Computed properties of CaMgP2Te6 (R3)

This crystal was modelled from CaMgP2Se6 (R3) by replacing Se by Te.

Structure relaxed by HSE06+D3 in the program VASP. Relaxed separately: r2SCAN+D3(BJ) (VASP).

Computing times, on virtual CPUs of a shared Intel Xeon server
Method | k-points | One run
HSE06+D3 (VASP) | 3×3×3 | not given
r2SCAN+D3(BJ) (VASP) | 4×4×4 | not given
SCAN (VASP) | 4×4×4 | not given
TASK (GPAW) | 4×4×4 | 5.6 min on 2 CPUs
PBE0 (VASP) | 3×3×3 | not given
One run is the wall time to compute the 10-atom cell from scratch, at fixed geometry with those k-points, plus any analysis of its bands, orbitals and charges, which differs between methods. Semilocal runs correct the energies, forces and stresses of HSE06+D3 (VASP) for a coarse k-mesh, and a single run's time leaves them out.

Spin-orbit coupling is left out of the properties listed below, though the crystal holds Te. The formation energy's elemental references include orthorhombic P. HSE06+D3 (VASP): In tests on layered crystals, this functional mostly had a layer's own lattice within 1%, but put the layers 2 to 3% too far apart. The HSE06+D3 k-mesh is coarse, which can put its gap about 0.05 eV off.

The crystal is trigonal (R3). Its primitive cell in JSON:
{"lattice_angstrom": [[3.5587, 2.0546, 7.2727], [-3.5587, 2.0546, 7.2727], [0.0, -4.1092, 7.2727]], "species": ["Mg", "P", "P", "Ca", "Te", "Te", "Te", "Te", "Te", "Te"], "fractional": [[0.6543, 0.6543, 0.6543], [0.3847, 0.3847, 0.3847], [0.2818, 0.2818, 0.2818], [0.0078, 0.0078, 0.0078], [0.7129, 0.4758, 0.0629], [0.4758, 0.0629, 0.7129], [0.0629, 0.7129, 0.4758], [0.9227, 0.2429, 0.5699], [0.2429, 0.5699, 0.9227], [0.5699, 0.9227, 0.2429]]}

At 0 K, the machine-learned potential MACE-MPA-0+D3(BJ) finds no imaginary vibration in a supercell of 80 atoms.

Property | Method and value
Band gap (eV) | HSE06+D3 gives 2.08, r2SCAN+D3(BJ) gives 1.57
Formation energy (eV/atom) | r2SCAN+D3(BJ) gives −0.531
Volume per atom (Å³) | HSE06+D3 gives 31.91, r2SCAN+D3(BJ) gives 31.41

In HSE06+D3 the gap is indirect. PBE0 typically makes a semiconductor's gap 0.5 eV too wide. The hybrid PBE0 in the program VASP disagrees on the band gap, giving 2.73 eV.